Relaxed structures: ZrFePdSi2

In ZrFePdSi2, one Zr atom in 5 was replaced by Na, Mo or W. All runs used one cell of 25 atoms, in which the atoms and the lattice relaxed.

Na substituting for Zr in ZrFePdSi2 (I-4m2), 1 in 5, relaxed in PBE (VASP):
{"group": "I-4", "cell": {"a": 8.696, "c": 9.927}, "sites": [["Fe", "2d", 0, 0.5, 0.75], ["Fe", "8g", 0.101, 0.2023, 0.2492], ["Na", "2a", 0, 0, 0], ["Pd", "2c", 0, 0.5, 0.25], ["Pd", "8g", 0.0989, 0.2, 0.7526], ["Si", "4e", 0, 0, 0.3819], ["Si", "8g", 0.1011, 0.6977, 0.1179], ["Si", "8g", 0.1024, 0.6968, 0.8821], ["Zr", "8g", 0.1018, 0.7015, 0.4992]]}

Mo substituting for Zr in ZrFePdSi2 (I-4m2), 1 in 5, relaxed in PBE (VASP):
{"group": "I-4", "cell": {"a": 8.547, "c": 10.023}, "sites": [["Fe", "2d", 0, 0.5, 0.75], ["Fe", "8g", 0.0994, 0.1984, 0.2517], ["Mo", "2a", 0, 0, 0], ["Pd", "2c", 0, 0.5, 0.25], ["Pd", "8g", 0.1008, 0.2013, 0.7456], ["Si", "4e", 0, 0, 0.385], ["Si", "8g", 0.0972, 0.7063, 0.8847], ["Si", "8g", 0.0984, 0.7049, 0.1165], ["Zr", "8g", 0.0985, 0.6962, 0.4999]]}

W substituting for Zr in ZrFePdSi2 (I-4m2), 1 in 5, relaxed in PBE (VASP):
{"group": "I-4", "cell": {"a": 8.537, "c": 10.024}, "sites": [["Fe", "2d", 0, 0.5, 0.75], ["Fe", "8g", 0.0991, 0.1977, 0.2502], ["Pd", "2c", 0, 0.5, 0.25], ["Pd", "8g", 0.101, 0.2014, 0.7457], ["Si", "4e", 0, 0, 0.3852], ["Si", "8g", 0.0969, 0.7062, 0.8851], ["Si", "8g", 0.0989, 0.7047, 0.1164], ["W", "2a", 0, 0, 0], ["Zr", "8g", 0.0982, 0.6966, 0.5]]}
